Relaxed structures: BaMgAg

One point defect at a time was put into BaMgAg: Mg vacancy; Ag vacancy. The perfect cell has 30 atoms. Its lattice was held, and the atoms relaxed.

A neutral Mg vacancy in BaMgAg (I4/mmm), 30-atom cell, relaxed in r2SCAN:
{"group": "C2/m", "cell": {"a": 15.026, "b": 16.902, "c": 10.625, "beta": 135.0}, "sites": [["Ag", "4g", 0, 0.1008, 0], ["Ag", "8j", 0.1059, 0.4045, 0.8163], ["Ag", "8j", 0.1997, 0.1025, 0.5985], ["Ba", "4g", 0, 0.326, 0], ["Ba", "8j", 0.0993, 0.1709, 0.7972], ["Ba", "8j", 0.1908, 0.3404, 0.5933], ["Mg", "2c", 0, 0, 0.5], ["Mg", "4i", 0.0951, 0.5, 0.2798], ["Mg", "4i", 0.1, 0, 0.3019], ["Mg", "4i", 0.1899, 0, 0.0804], ["Mg", "4i", 0.2056, 0.5, 0.1123]]}

A neutral Mg vacancy in BaMgAg (I4/mmm), 30-atom cell, relaxed in PBEsol:
{"group": "C2/m", "cell": {"a": 14.874, "b": 16.347, "c": 10.517, "beta": 135.0}, "sites": [["Ag", "4g", 0, 0.1016, 0], ["Ag", "8j", 0.1043, 0.4036, 0.8132], ["Ag", "8j", 0.1989, 0.105, 0.5973], ["Ba", "4g", 0, 0.3245, 0], ["Ba", "8j", 0.1, 0.1734, 0.7991], ["Ba", "8j", 0.1906, 0.3364, 0.5938], ["Mg", "2c", 0, 0, 0.5], ["Mg", "4i", 0.0977, 0.5, 0.2864], ["Mg", "4i", 0.1001, 0, 0.3019], ["Mg", "4i", 0.1928, 0, 0.0854], ["Mg", "4i", 0.2051, 0.5, 0.1121]]}

A neutral Ag vacancy in BaMgAg (I4/mmm), 30-atom cell, relaxed in r2SCAN:
{"group": "I4", "cell": {"a": 10.625, "c": 16.902}, "sites": [["Ag", "2a", 0, 0, 0.1966], ["Ag", "8c", 0.0998, 0.7005, 0.6997], ["Ag", "8c", 0.1039, 0.6982, 0.5006], ["Ba", "2a", 0, 0, 0.4288], ["Ba", "2a", 0, 0, 0.7615], ["Ba", "8c", 0.0996, 0.6973, 0.9319], ["Ba", "8c", 0.1027, 0.6973, 0.27], ["Mg", "4b", 0, 0.5, 0.1005], ["Mg", "8c", 0.1, 0.2011, 0.5976], ["Mg", "8c", 0.1002, 0.1997, 0.1035]]}

A neutral Ag vacancy in BaMgAg (I4/mmm), 30-atom cell, relaxed in PBEsol:
{"group": "I4", "cell": {"a": 10.517, "c": 16.347}, "sites": [["Ag", "2a", 0, 0, 0.2008], ["Ag", "8c", 0.1002, 0.7008, 0.7009], ["Ag", "8c", 0.1042, 0.6981, 0.4992], ["Ba", "2a", 0, 0, 0.4262], ["Ba", "2a", 0, 0, 0.7657], ["Ba", "8c", 0.1001, 0.6966, 0.9283], ["Ba", "8c", 0.1021, 0.6977, 0.2728], ["Mg", "4b", 0, 0.5, 0.1004], ["Mg", "8c", 0.0993, 0.198, 0.1025], ["Mg", "8c", 0.0997, 0.2013, 0.5981]]}
